Relaxed structures: MgCoO2

One point defect at a time was put into MgCoO2: O vacancy (next to 3 Co and 1 Mg); Mg vacancy; Mg interstitial. The perfect cell has 32 atoms. Its lattice was held, and the atoms relaxed.

MgCoO2 (Pc), spin-polarized, relaxed in PBEsol:
{"group": "Pc", "cell": {"a": 3.188, "b": 5.454, "c": 6.345, "beta": 119.53}, "sites": [["Co", "2a", 0.3123, 0.0706, 0.3124], ["Mg", "2a", 0.6831, 0.4294, 0.6835], ["O", "2a", 0.3256, 0.4352, 0.3287], ["O", "2a", 0.679, 0.0621, 0.6754]]}

A neutral O vacancy (next to 3 Co and 1 Mg) in MgCoO2 (Pc), 32-atom cell, spin-polarized, relaxed in PBEsol:
31
Lattice="-6.3766 0 -0.0351 0.0299 5.4537 5.5212 -0.0299 5.4537 -5.5212" pbc="T T T"
O -4.793 5.104 -4.621
O -1.612 5.107 -4.538
Co -6.372 5.819 -3.825
Co -3.241 5.804 -3.774
Mg -6.374 2.355 -1.806
Mg -3.221 2.379 -1.768
O -6.379 5.771 -1.787
Mg -3.198 7.77 -1.769
Mg -0.019 7.778 -1.752
O -3.258 5.764 -1.739
O -1.606 3.092 -0.968
Co -1.63 5.088 -0.995
O -4.799 8.543 -1.023
O -1.614 8.545 -0.965
O -4.809 3.166 -0.934
Co -4.866 5.162 -0.777
Mg -4.766 8.539 0.932
Mg -1.575 3.129 1
Mg -4.763 3.175 1.041
O -1.552 5.168 1
Mg -1.58 8.54 0.998
Co -6.196 5.796 1.566
Co -3.233 5.81 1.687
O -6.348 7.784 1.739
O -3.17 2.344 1.789
O 0.01 2.351 1.808
O -3.193 7.801 1.78
O -3.15 5.8 3.685
O 0.014 5.783 3.66
Co -4.772 5.053 4.332
Co -1.571 5.087 4.485

A neutral Mg vacancy in MgCoO2 (Pc), 32-atom cell, spin-polarized, relaxed in PBEsol:
31
Lattice="-6.3766 0 -0.0351 0.0299 5.4537 5.5212 -0.0299 5.4537 -5.5212" pbc="T T T"
O -1.576 5.531 -4.686
O -4.781 5.126 -4.567
Co -6.388 5.819 -3.83
Co -3.189 5.81 -3.793
Mg -0.017 2.337 -1.767
Mg -3.176 2.375 -1.82
O -3.191 5.743 -1.788
O -0.04 5.775 -1.773
Mg -3.204 7.774 -1.742
Mg -0.01 7.798 -1.73
O -1.614 8.696 -1.287
O -4.79 3.093 -0.981
Co -1.609 5.02 -0.975
Co -4.824 5.064 -1.025
O -4.796 8.56 -0.992
O -1.603 3.06 -0.906
Mg -4.76 3.117 0.984
O -4.777 5.133 0.975
O -1.584 5.055 1.02
Mg -4.799 8.547 0.969
Mg -1.578 3.025 1.072
Co -3.154 5.91 1.699
O -6.313 2.331 1.789
O -3.219 2.32 1.808
Co -0.04 5.889 1.751
O -6.312 7.713 1.789
O -3.273 7.727 1.777
O -6.347 5.732 3.716
O -3.142 5.779 3.723
Co -4.737 5.067 4.47
Co -1.591 5.026 4.556

A neutral Mg interstitial in MgCoO2 (Pc), 32-atom cell, spin-polarized, relaxed in PBEsol:
33
Lattice="-6.3766 0 -0.0351 0.0299 5.4537 5.5212 -0.0299 5.4537 -5.5212" pbc="T T T"
O -4.852 5.222 -5.016
O -1.512 5.365 -4.998
Co -3.235 5.895 -4.382
Co -6.333 5.93 -4.106
Co -3.062 4.784 -2.559
O -6.273 5.665 -2.16
Mg -6.272 2.412 -1.965
Mg -3.057 7.677 -1.855
Mg -3.125 2.283 -1.836
Mg -6.273 7.693 -1.846
Co -4.886 5.088 -1.072
O -2.961 5.852 -1.13
O -4.657 8.497 -1.124
O -1.488 8.578 -1.146
O -4.708 3.029 -1.003
O -1.507 3.019 -1.04
Co -1.112 5.115 -0.841
Mg -4.686 8.695 0.828
Mg -1.479 8.787 0.816
Mg -1.518 2.963 0.891
Mg -4.712 3.123 0.935
O -4.772 5.12 0.878
O -1.47 4.945 1.02
Co -6.367 5.989 1.334
Co -3.124 5.545 1.535
O -6.301 7.969 1.578
O -3.134 2.267 1.707
O -6.294 2.391 1.736
O -3.076 8.662 1.926
O -6.172 5.881 3.324
O -3.074 5.812 3.402
Co -4.671 4.998 4.076
Mg -1.399 5.061 4.078
